Relaxed structures: Rb2HgBiF6

In Rb2HgBiF6, every Rb atom was replaced by K, Cs or Tl. Each began in the structure of Rb2HgBiF6, and the atoms and the lattice relaxed within its symmetry.

Rb2HgBiF6 (Fm-3m), unstable to distortion according to a learned potential, relaxed in PBEsol (Quantum ESPRESSO):
{"group": "Fm-3m", "cell": {"a": 9.485}, "sites": [["Bi", "4a", 0, 0, 0], ["F", "24e", 0, 0, 0.2359], ["Hg", "4b", 0, 0, 0.5], ["Rb", "8c", 0.25, 0.25, 0.25]]}

K2HgBiF6 (Fm-3m), unstable to distortion according to a learned potential, relaxed in PBEsol (Quantum ESPRESSO):
{"group": "Fm-3m", "cell": {"a": 9.44}, "sites": [["Bi", "4a", 0, 0, 0], ["F", "24e", 0, 0, 0.2367], ["Hg", "4b", 0, 0, 0.5], ["K", "8c", 0.25, 0.25, 0.25]]}

Cs2HgBiF6 (Fm-3m), unstable to distortion according to a learned potential, relaxed in PBEsol (Quantum ESPRESSO):
{"group": "Fm-3m", "cell": {"a": 9.566}, "sites": [["Bi", "4a", 0, 0, 0], ["Cs", "8c", 0.25, 0.25, 0.25], ["F", "24e", 0, 0, 0.2345], ["Hg", "4b", 0, 0, 0.5]]}

K2HgBiF6 (Fm-3m), held on the lattice of Rb2HgBiF6, relaxed in PBEsol (Quantum ESPRESSO):
{"group": "Fm-3m", "cell": {"a": 9.485}, "sites": [["Bi", "4a", 0, 0, 0], ["F", "24e", 0, 0, 0.236], ["Hg", "4b", 0, 0, 0.5], ["K", "8c", 0.25, 0.25, 0.25]]}
